Relaxed structures: Sn2Ge2SSe3

A uniaxial stress strained Sn2Ge2SSe3 along [100]. Positive strain is tensile. Indices refer to the conventional cell of the ordered crystal (Pm). The atoms and the rest of the lattice relaxed, so that the only stress is the imposed one.

Sn2Ge2SSe3 (Pm), -2.4% uniaxial strain along [100], relaxed in rev-vdW-DF2 (VASP):
{"group": "Pm", "cell": {"a": 4.262, "b": 4.058, "c": 11.413, "beta": 91.26}, "sites": [["Ge", "1a", 0.621, 0, 0.376], ["Ge", "1b", 0.3952, 0.5, 0.6326], ["S", "1b", 0.4751, 0.5, 0.8445], ["Se", "1a", 0.5279, 0, 0.1501], ["Se", "1a", 0.9909, 0, 0.6374], ["Se", "1b", 0.0206, 0.5, 0.3625], ["Sn", "1a", 0.8926, 0, 0.8752], ["Sn", "1b", 0.0767, 0.5, 0.1218]]}

Sn2Ge2SSe3 (Pm), -1.2% uniaxial strain along [100], relaxed in rev-vdW-DF2 (VASP):
{"group": "Pm", "cell": {"a": 4.314, "b": 4.035, "c": 11.392, "beta": 91.09}, "sites": [["Ge", "1a", 0.6229, 0, 0.3766], ["Ge", "1b", 0.393, 0.5, 0.6319], ["S", "1b", 0.4754, 0.5, 0.8442], ["Se", "1a", 0.528, 0, 0.1503], ["Se", "1a", 0.9935, 0, 0.6378], ["Se", "1b", 0.0181, 0.5, 0.3622], ["Sn", "1a", 0.887, 0, 0.8757], ["Sn", "1b", 0.0822, 0.5, 0.1214]]}

Sn2Ge2SSe3 (Pm), +1.2% uniaxial strain along [100], relaxed in rev-vdW-DF2 (VASP):
{"group": "Pm", "cell": {"a": 4.419, "b": 3.996, "c": 11.345, "beta": 90.86}, "sites": [["Ge", "1a", 0.6281, 0, 0.3778], ["Ge", "1b", 0.3874, 0.5, 0.6307], ["S", "1b", 0.4756, 0.5, 0.8437], ["Se", "1a", 0.528, 0, 0.1505], ["Se", "1a", 0.9969, 0, 0.6385], ["Se", "1b", 0.0144, 0.5, 0.3617], ["Sn", "1a", 0.8765, 0, 0.8767], ["Sn", "1b", 0.093, 0.5, 0.1205]]}

Sn2Ge2SSe3 (Pm), +2.4% uniaxial strain along [100], relaxed in rev-vdW-DF2 (VASP):
{"group": "Pm", "cell": {"a": 4.472, "b": 3.976, "c": 11.324, "beta": 90.72}, "sites": [["Ge", "1a", 0.6302, 0, 0.3784], ["Ge", "1b", 0.3853, 0.5, 0.63], ["S", "1b", 0.4762, 0.5, 0.8433], ["Se", "1a", 0.5274, 0, 0.1507], ["Se", "1a", 0.9992, 0, 0.6389], ["Se", "1b", 0.0122, 0.5, 0.3614], ["Sn", "1a", 0.8716, 0, 0.8772], ["Sn", "1b", 0.0979, 0.5, 0.1201]]}

Sn2Ge2SSe3 (Pm), +2.4% uniaxial strain along [100], other dimensions held, relaxed in rev-vdW-DF2 (VASP):
{"group": "Pm", "cell": {"a": 4.472, "b": 4.015, "c": 11.371, "beta": 91.0}, "sites": [["Ge", "1a", 0.631, 0, 0.3766], ["Ge", "1b", 0.3842, 0.5, 0.6316], ["S", "1b", 0.4778, 0.5, 0.8438], ["Se", "1a", 0.5262, 0, 0.1501], ["Se", "1a", 0.9991, 0, 0.6395], ["Se", "1b", 0.012, 0.5, 0.361], ["Sn", "1a", 0.8724, 0, 0.8766], ["Sn", "1b", 0.0973, 0.5, 0.1209]]}
